Computed properties of Ta7Nb5Cr4 (P-43m)

Ta7Nb5Cr4 was derived from Nb3Cr (Fm-3m) by replacing 58.3% of the Nb by Ta in an ordered pattern.

VASP relaxed the cell in r2SCAN, with PBE PAW potentials (Cr, Nb_sv, Ta_pv), a 450 eV cutoff, Gaussian smearing of 0.1 eV. A copy was also relaxed with PBEsol (Quantum ESPRESSO) and the machine-learned potential PET-OMat-S.

Computing times, on virtual CPUs of a shared Intel Xeon server
Method | k-points | One run
r2SCAN (VASP) | 5×5×5 | not given
r2SCAN (GPAW) | 5×5×5 | 15 min on 8 CPUs
PBEsol (Quantum ESPRESSO) | 5×5×5 | not given
r2SCAN-L (VASP) | 5×5×5 | not given
LAK (VASP) | 5×5×5 | not given
PET-OMat-S | n/a | under 1 s on 1 CPU
One run is the wall time to compute the 16-atom cell from scratch, at fixed geometry with those k-points, plus any analysis of its bands, orbitals and charges, which differs between methods.

The properties listed below are for a state with no moment on Cr. The density of states is a broadened average over interpolated bands, and can be 20% or more from the value at the Fermi level itself. The k-mesh alone can make changes of about 3% in the density of states, so its trend here is hardly resolved.

Property | Method and value
Formation energy (eV/atom) | r2SCAN gives 0.154, PBEsol gives 0.067, PET-OMat-S gives 0.072
Volume per atom (Å³) | r2SCAN gives 16.29, PBEsol gives 15.92, PET-OMat-S gives 16.60
Bulk modulus (GPa) | PET-OMat-S gives 184
Density of states within 0.4 eV of E_F (states/eV per atom) | r2SCAN gives 1.20, PBEsol gives 1.21

It has no band gap in r2SCAN, and the states at the Fermi level are mainly Cr d, Nb d and Ta d.

At 0 K, PET-OMat-S finds no imaginary vibration at the zone centre. In r2SCAN it is unstable against its elements.

The crystal is cubic (P-43m). Its primitive cell in POSCAR format:
Ta7Nb5Cr4
1.0
0 6.3882 0
0 0 6.3882
6.3882 0 0
Cr Nb Ta
4 5 7
Direct
0.5004 0.5004 0.4996
0.5004 0.9996 0.0004
0.9996 0.5004 0.0004
0.9996 0.9996 0.4996
0.0009 0.0009 0.9991
0.0009 0.4991 0.5009
0.4991 0.0009 0.5009
0.4991 0.4991 0.9991
0.25 0.25 0.75
0.25 0.25 0.25
0.25 0.75 0.75
0.75 0.25 0.75
0.75 0.75 0.25
0.75 0.75 0.75
0.75 0.25 0.25
0.25 0.75 0.25